Relaxed structures from a DFT study of GaAs (F-43m) with Te on 6.25% of the As sites (1.4×10²¹ cm⁻³); periodic array of neutral dopants, at the undoped r2SCAN lattice

They can include metastable forms, forms that only their symmetry keeps from distorting, and reference structures, such as a clean host or a free molecule. Many lattices were held, and may come from another functional.

A doped cell (Ga16As15Te), relaxed in r2SCAN on the undoped crystal's lattice:
{"group": "I-43m", "cell": {"a": 11.336}, "sites": [["As", "6b", 0, 0, 0.5], ["As", "24g", 0.0011, 0.2522, 0.2522], ["Ga", "8c", 0.1363, 0.1363, 0.8637], ["Ga", "24g", 0.1238, 0.1238, 0.3754], ["Te", "2a", 0, 0, 0]]}
